Relaxed structures: MoRe3

Superlattices of MoRe3 and WRe3 were built with (0001) interfaces. Each has n planes of Mo and then n of W, and n was varied. Each stands free: its atoms and lattice relaxed, so the two kinds of layer share one in-plane lattice. The two pure crystals are given unstrained, in the same structure.

MoWRe6 (P-6m2), 2 + 2 superlattice, relaxed in PBEsol (Quantum ESPRESSO):
{"group": "P-6m2", "cell": {"a": 2.753, "c": 36.171}, "sites": [["Mo", "2i", "2/3", "1/3", 0.3753], ["Re", "1e", "2/3", "1/3", 0], ["Re", "1f", "2/3", "1/3", 0.5], ["Re", "2h", "1/3", "2/3", 0.0608], ["Re", "2h", "1/3", "2/3", 0.1898], ["Re", "2h", "1/3", "2/3", 0.3116], ["Re", "2h", "1/3", "2/3", 0.439], ["Re", "2i", "2/3", "1/3", 0.2505], ["W", "2i", "2/3", "1/3", 0.1253]]}

WRe3 (P-6m2), relaxed in PBEsol (Quantum ESPRESSO):
{"group": "P-6m2", "cell": {"a": 2.759, "c": 9.043}, "sites": [["Re", "1f", "2/3", "1/3", 0.5], ["Re", "2h", "1/3", "2/3", 0.257], ["W", "1e", "2/3", "1/3", 0]]}
